MgCd2ZnTeSe3 (P1)

MgCd2ZnTeSe3 was derived from MgCd2ZnTe4 (I-4; itself made from MgCdTe2 by substitution) by replacing 75% of the Te by Se in an ordered pattern.

The geometry is from PBEsol (our DFT code, 420 eV cutoff). Single-point runs followed with the hybrid PBE0@PBE (GPAW). Values from the machine-learned potential MACE-MPA-0 follow a separate relaxation.

Computing times, on virtual CPUs of a shared Intel Xeon (Granite Rapids) server
Method | k-points | One run
PBEsol (our DFT code) | 6×6×6 | 5.5 min on 2 CPUs
r2SCAN+D3(BJ) (our DFT code) | 6×6×6 | 1.8 min on 4 CPUs
PBE0@PBE (GPAW) | 3×3×3 | not given
MACE-MPA-0 | n/a | under 1 s on 1 CPU
One run is the wall time to compute the 8-atom cell from scratch, at fixed geometry with those k-points, plus any analysis of its bands, orbitals and charges, which differs between methods.

Spin-orbit coupling is left out of the properties listed below, though the crystal holds Te.

data_MgCd2ZnTeSe3
_symmetry_space_group_name_H-M 'P1'
_symmetry_Int_Tables_number 1
_cell_length_a 6.041
_cell_length_b 6.045
_cell_length_c 7.37
_cell_angle_alpha 65.94
_cell_angle_beta 65.92
_cell_angle_gamma 89.72
loop_
_atom_site_label
_atom_site_fract_x
_atom_site_fract_y
_atom_site_fract_z
Mg1 0.006 0.9759 0.015
Zn1 0.2647 0.7675 0.4896
Cd1 0.7416 0.2447 0.4935
Cd2 0.4851 0.5059 0.0059
Se1 0.3622 0.8725 0.7398
Te1 0.8983 0.3874 0.7427
Se2 0.1312 0.1069 0.2569
Se3 0.6109 0.6392 0.2566

At 0 K, PBEsol finds no imaginary vibration at the zone centre. Its PBEsol energy of mixing from MgCd2ZnTe4 and MgCd2ZnSe4 in the I-4 structure is +9 meV/atom.

Property | Method and value
Band gap (eV) | PBEsol gives 1.03, PBE0@PBE gives 2.65
Formation energy (eV/atom) | PBEsol gives −0.676, MACE-MPA-0 gives −0.741
Volume per atom (Å³) | PBEsol gives 27.51, MACE-MPA-0 gives 29.21
Bulk modulus (GPa) | PBEsol gives 50, MACE-MPA-0 gives 42
Harmonic-mean electron mass (m_e) | PBEsol gives 0.098
Harmonic-mean hole mass (m_e) | PBEsol gives 0.24

In PBEsol the gap is direct; the valence edge is mainly Se p and Te p.